Relaxed structures: Ge2SeTe

Biaxial strain was applied to Ge2SeTe in the (010) plane. Positive strain is tensile. Indices refer to the conventional cell of the ordered crystal (Pmn21). The atoms and the rest of the lattice relaxed, so that the only stress is the imposed one.

Ge2SeTe (Pmn21), relaxed in rev-vdW-DF2 (VASP):
{"group": "Pmn2_1", "cell": {"a": 4.063, "b": 11.462, "c": 4.477}, "sites": [["Ge", "2a", 0, 0.1245, 0.4131], ["Ge", "2a", 0, 0.6179, 0.1089], ["Se", "2a", 0, 0.3988, 0.9888], ["Te", "2a", 0, 0.8845, 0.4892]]}

Ge2SeTe (Pmn21), -1.2% biaxial strain in the (010) plane, relaxed in r2SCAN+rVV10 (VASP):
{"group": "Pmn2_1", "cell": {"a": 3.928, "b": 11.477, "c": 4.567}, "sites": [["Ge", "2a", 0, 0.1216, 0.4167], ["Ge", "2a", 0, 0.6193, 0.1067], ["Se", "2a", 0, 0.4043, 0.9729], ["Te", "2a", 0, 0.885, 0.5036]]}

Ge2SeTe (Pmn21), -1.2% biaxial strain in the (010) plane, relaxed in rev-vdW-DF2 (VASP):
{"group": "Pmn2_1", "cell": {"a": 4.014, "b": 11.571, "c": 4.424}, "sites": [["Ge", "2a", 0, 0.1198, 0.4124], ["Ge", "2a", 0, 0.6169, 0.1093], ["Se", "2a", 0, 0.3988, 0.9975], ["Te", "2a", 0, 0.8818, 0.4808]]}

Ge2SeTe (Pmn21), +1.2% biaxial strain in the (010) plane, relaxed in r2SCAN+rVV10 (VASP):
{"group": "Pmn2_1", "cell": {"a": 4.023, "b": 11.318, "c": 4.678}, "sites": [["Ge", "2a", 0, 0.1273, 0.4105], ["Ge", "2a", 0, 0.6196, 0.1118], ["Se", "2a", 0, 0.4038, 0.9651], ["Te", "2a", 0, 0.8884, 0.5126]]}

Ge2SeTe (Pmn21), +1.2% biaxial strain in the (010) plane, relaxed in rev-vdW-DF2 (VASP):
{"group": "Pmn2_1", "cell": {"a": 4.111, "b": 11.392, "c": 4.532}, "sites": [["Ge", "2a", 0, 0.1267, 0.4129], ["Ge", "2a", 0, 0.6183, 0.1092], ["Se", "2a", 0, 0.3989, 0.9815], ["Te", "2a", 0, 0.8859, 0.4963]]}

Ge2SeTe (Pmn21), +2.4% biaxial strain in the (010) plane, relaxed in r2SCAN+rVV10 (VASP):
{"group": "Pmn2_1", "cell": {"a": 4.071, "b": 11.248, "c": 4.734}, "sites": [["Ge", "2a", 0, 0.1289, 0.4093], ["Ge", "2a", 0, 0.6197, 0.1129], ["Se", "2a", 0, 0.4038, 0.9598], ["Te", "2a", 0, 0.8892, 0.518]]}

Ge2SeTe (Pmn21), +2.4% biaxial strain in the (010) plane, relaxed in rev-vdW-DF2 (VASP):
{"group": "Pmn2_1", "cell": {"a": 4.16, "b": 11.313, "c": 4.586}, "sites": [["Ge", "2a", 0, 0.1299, 0.4082], ["Ge", "2a", 0, 0.6188, 0.1137], ["Se", "2a", 0, 0.399, 0.9781], ["Te", "2a", 0, 0.8876, 0.5]]}

Ge2SeTe (Pmn21), +2.4% biaxial strain in the (010) plane, other dimensions held, relaxed in r2SCAN+rVV10 (VASP):
{"group": "Pmn2_1", "cell": {"a": 4.071, "b": 11.384, "c": 4.734}, "sites": [["Ge", "2a", 0, 0.1264, 0.4105], ["Ge", "2a", 0, 0.6177, 0.1114], ["Se", "2a", 0, 0.4041, 0.9599], ["Te", "2a", 0, 0.8892, 0.5182]]}

Ge2SeTe (Pmn21), +2.4% biaxial strain in the (010) plane, other dimensions held, relaxed in rev-vdW-DF2 (VASP):
{"group": "Pmn2_1", "cell": {"a": 4.16, "b": 11.462, "c": 4.586}, "sites": [["Ge", "2a", 0, 0.1263, 0.4068], ["Ge", "2a", 0, 0.6168, 0.115], ["Se", "2a", 0, 0.3994, 0.9811], ["Te", "2a", 0, 0.8869, 0.4971]]}
